Monoclinic HfZrSn2O8 from first principles

This crystal was modelled from HfSnO4 (P21/c; itself made from SnO2 by substitution) by making a 2 + 2 superlattice of Hf and Zr (001) planes ({101} on the underlying tetragonal axes).

How was it computed?
The geometry is from r2SCAN (VASP, 520 eV cutoff) under symmetry constraints. Single-point runs followed with the hybrid HSE06@PBE (GPAW). Values from PBEsol (GPAW) follow a separate relaxation.

Computing times, on virtual CPUs of a shared server
Method | k-points | One run
r2SCAN (VASP) | 5×4×2 | not given
r2SCAN (GPAW) | 5×4×2 | 36 min on 8 CPUs
PBEsol (GPAW) | 5×4×2 | 6.7 min on 8 CPUs
mBJ (VASP) | 5×4×2 | not given
HSE06@PBE (GPAW) | 3×2×1 | 4 min on 6 CPUs
One run is the wall time to compute the 24-atom cell from scratch, at fixed geometry with those k-points, plus any analysis of its bands, orbitals and charges, which differs between methods.

Where are the atoms?
data_HfZrSn2O8
_symmetry_space_group_name_H-M 'P21'
_symmetry_Int_Tables_number 4
_cell_length_a 5.796
_cell_length_b 4.804
_cell_length_c 10.805
_cell_angle_alpha 90
_cell_angle_beta 97.71
_cell_angle_gamma 90
loop_
_atom_site_label
_atom_site_fract_x
_atom_site_fract_y
_atom_site_fract_z
O1 0.1054 0.6878 0.4492
O2 0.3969 0.193 0.0492
O3 0.1448 0.3073 0.8018
O4 0.6467 0.312 0.2982
O5 0.3977 0.2997 0.5475
O6 0.8956 0.3023 0.049
O7 0.1489 0.198 0.2972
O8 0.3556 0.7 0.2006
Sn1 0.3758 0.4994 0.374
Sn2 0.1258 0.0006 0.1241
Zr1 0.1255 0.4986 0.6258
Hf1 0.6246 0.5013 0.1242

What is known of its stability?
At 0 K, the machine-learned potential SevenNet-0 finds no imaginary vibration in a supercell of 48 atoms.

What does the calculation predict?
Method | Band gap (eV) | Formation energy (eV/atom) | Volume per atom (Å³) | Harmonic-mean electron mass (m_e)
r2SCAN | 3.32 | −2.830 | 12.42 | 0.429
HSE06@PBE | 4.42 | n/a | n/a | n/a
PBEsol | 2.64 | −2.596 | 12.39 | n/a

In r2SCAN the gap is direct in this ordered cell; the valence edge is mainly O p; the conduction edge is mainly Sn s and O s.